Relaxed structures: InGaAlP3

The crystal structure of InGaAlP3 was changed from P3m1 (form 1) to Imm2 or P3m1 (form 2). The composition was held, and the atoms and the lattice relaxed within each structure's symmetry.

InGaAlP3 (P3m1), started as P3m1 (form 1), relaxed in PBE (VASP):
{"group": "P3m1", "cell": {"a": 3.997, "c": 39.279}, "sites": [["Al", "1b", "1/3", "2/3", 0.1725], ["Al", "1b", "1/3", "2/3", 0.4226], ["Al", "1b", "1/3", "2/3", 0.6625], ["Al", "1b", "1/3", "2/3", 0.9126], ["Ga", "1a", 0, 0, 0.2523], ["Ga", "1a", 0, 0, 0.5024], ["Ga", "1a", 0, 0, 0.7423], ["Ga", "1c", "2/3", "1/3", 0.5824], ["In", "1a", 0, 0, 0.9969], ["In", "1c", "2/3", "1/3", 0.0871], ["In", "1c", "2/3", "1/3", 0.3372], ["In", "1c", "2/3", "1/3", 0.8272], ["P", "1a", 0, 0, 0.1914], ["P", "1a", 0, 0, 0.4414], ["P", "1a", 0, 0, 0.6814], ["P", "1a", 0, 0, 0.9313], ["P", "1b", "1/3", "2/3", 0.1123], ["P", "1b", "1/3", "2/3", 0.3623], ["P", "1b", "1/3", "2/3", 0.6019], ["P", "1b", "1/3", "2/3", 0.8523], ["P", "1c", "2/3", "1/3", 0.0221], ["P", "1c", "2/3", "1/3", 0.2718], ["P", "1c", "2/3", "1/3", 0.5218], ["P", "1c", "2/3", "1/3", 0.7618]]}
